Relaxed structures: LaCuCoP2

In LaCuCoP2, one La atom in 5 was replaced by Nd or Lu. All runs used one cell of 25 atoms, in which the atoms and the lattice relaxed.

LaCuCoP2 (I-4m2), relaxed in PBEsol:
{"group": "I-4m2", "cell": {"a": 3.927, "c": 9.958}, "sites": [["Co", "2d", 0, 0.5, 0.75], ["Cu", "2c", 0, 0.5, 0.25], ["La", "2a", 0, 0, 0], ["P", "4e", 0, 0, 0.3669]]}

LaCuCoP2 (I-4m2), relaxed in HSE06:
{"group": "I-4m2", "cell": {"a": 3.988, "c": 9.733}, "sites": [["Co", "2d", 0, 0.5, 0.75], ["Cu", "2c", 0, 0.5, 0.25], ["La", "2a", 0, 0, 0], ["P", "4e", 0, 0, 0.3691]]}

Lu substituting for La in LaCuCoP2 (I-4m2), 1 in 5, relaxed in PBEsol:
{"group": "I-4", "cell": {"a": 8.77, "c": 9.663}, "sites": [["Co", "2d", 0, 0.5, 0.75], ["Co", "8g", 0.0995, 0.8023, 0.2466], ["Cu", "2c", 0, 0.5, 0.25], ["Cu", "8g", 0.0981, 0.8026, 0.7554], ["La", "8g", 0.0986, 0.2999, 0.4999], ["Lu", "2a", 0, 0, 0], ["P", "4e", 0, 0, 0.371], ["P", "8g", 0.0989, 0.2981, 0.1275], ["P", "8g", 0.1017, 0.2987, 0.8718]]}

Lu substituting for La in LaCuCoP2 (I-4m2), 1 in 5, relaxed in r2SCAN (doubtful: it relaxed to a cell whose proportions differ from the given one's by over 8%):
{"group": "I-4", "cell": {"a": 8.65, "c": 10.637}, "sites": [["Co", "2d", 0, 0.5, 0.75], ["Co", "8g", 0.1003, 0.801, 0.2468], ["Cu", "2c", 0, 0.5, 0.25], ["Cu", "8g", 0.099, 0.8005, 0.7542], ["La", "8g", 0.0998, 0.2998, 0.4999], ["Lu", "2a", 0, 0, 0], ["P", "4e", 0, 0, 0.3579], ["P", "8g", 0.0989, 0.2987, 0.1381], ["P", "8g", 0.1013, 0.2995, 0.862]]}

Lu substituting for La in LaCuCoP2 (I-4m2), 1 in 5, relaxed in HSE06:
{"group": "I-4", "cell": {"a": 8.871, "c": 9.6}, "sites": [["Co", "2d", 0, 0.5, 0.75], ["Co", "8g", 0.0978, 0.8051, 0.2463], ["Cu", "2c", 0, 0.5, 0.25], ["Cu", "8g", 0.0976, 0.8033, 0.7549], ["La", "8g", 0.0987, 0.3003, 0.4999], ["Lu", "2a", 0, 0, 0], ["P", "4e", 0, 0, 0.373], ["P", "8g", 0.099, 0.2979, 0.1269], ["P", "8g", 0.1019, 0.2986, 0.8719]]}
